Relaxed structures: LuNbO4

Biaxial strain was applied to LuNbO4 in the (001) plane. Positive strain is tensile. The atoms and the rest of the lattice relaxed, so that the only stress is the imposed one.

LuNbO4 (I41/a), relaxed in r2SCAN:
{"group": "I4_1/a", "origin": 2, "cell": {"a": 5.134, "c": 10.817}, "sites": [["Lu", "4b", 0, 0.25, 0.625], ["Nb", "4a", 0, 0.25, 0.125], ["O", "16f", 0.1827, 0.4975, 0.7845]]}

LuNbO4 (I41/a), -0.5% biaxial strain in the (001) plane, relaxed in r2SCAN:
{"group": "I4_1/a", "origin": 2, "cell": {"a": 5.109, "c": 10.851}, "sites": [["Lu", "4b", 0, 0.25, 0.625], ["Nb", "4a", 0, 0.25, 0.125], ["O", "16f", 0.1839, 0.4974, 0.7845]]}

LuNbO4 (I41/a), -0.5% biaxial strain in the (001) plane, relaxed in PBEsol:
{"group": "I4_1/a", "origin": 2, "cell": {"a": 5.089, "c": 10.777}, "sites": [["Lu", "4b", 0, 0.25, 0.625], ["Nb", "4a", 0, 0.25, 0.125], ["O", "16f", 0.1858, 0.4981, 0.7834]]}

LuNbO4 (I41/a), +0.5% biaxial strain in the (001) plane, relaxed in r2SCAN:
{"group": "I4_1/a", "origin": 2, "cell": {"a": 5.16, "c": 10.782}, "sites": [["Lu", "4b", 0, 0.25, 0.625], ["Nb", "4a", 0, 0.25, 0.125], ["O", "16f", 0.1815, 0.4976, 0.7845]]}

LuNbO4 (I41/a), +0.5% biaxial strain in the (001) plane, relaxed in PBEsol:
{"group": "I4_1/a", "origin": 2, "cell": {"a": 5.14, "c": 10.708}, "sites": [["Lu", "4b", 0, 0.25, 0.625], ["Nb", "4a", 0, 0.25, 0.125], ["O", "16f", 0.1835, 0.4982, 0.7835]]}

LuNbO4 (I41/a), +1% biaxial strain in the (001) plane, relaxed in r2SCAN:
{"group": "I4_1/a", "origin": 2, "cell": {"a": 5.186, "c": 10.749}, "sites": [["Lu", "4b", 0, 0.25, 0.625], ["Nb", "4a", 0, 0.25, 0.125], ["O", "16f", 0.1801, 0.4977, 0.7844]]}

LuNbO4 (I41/a), +1% biaxial strain in the (001) plane, relaxed in PBEsol:
{"group": "I4_1/a", "origin": 2, "cell": {"a": 5.166, "c": 10.676}, "sites": [["Lu", "4b", 0, 0.25, 0.625], ["Nb", "4a", 0, 0.25, 0.125], ["O", "16f", 0.1821, 0.4983, 0.7834]]}

LuNbO4 (I41/a), +1% biaxial strain in the (001) plane, other dimensions held, relaxed in r2SCAN:
{"group": "I4_1/a", "origin": 2, "cell": {"a": 5.186, "c": 10.816}, "sites": [["Lu", "4b", 0, 0.25, 0.625], ["Nb", "4a", 0, 0.25, 0.125], ["O", "16f", 0.1795, 0.4972, 0.785]]}

LuNbO4 (I41/a), +1% biaxial strain in the (001) plane, other dimensions held, relaxed in PBEsol:
{"group": "I4_1/a", "origin": 2, "cell": {"a": 5.166, "c": 10.74}, "sites": [["Lu", "4b", 0, 0.25, 0.625], ["Nb", "4a", 0, 0.25, 0.125], ["O", "16f", 0.1813, 0.4976, 0.784]]}
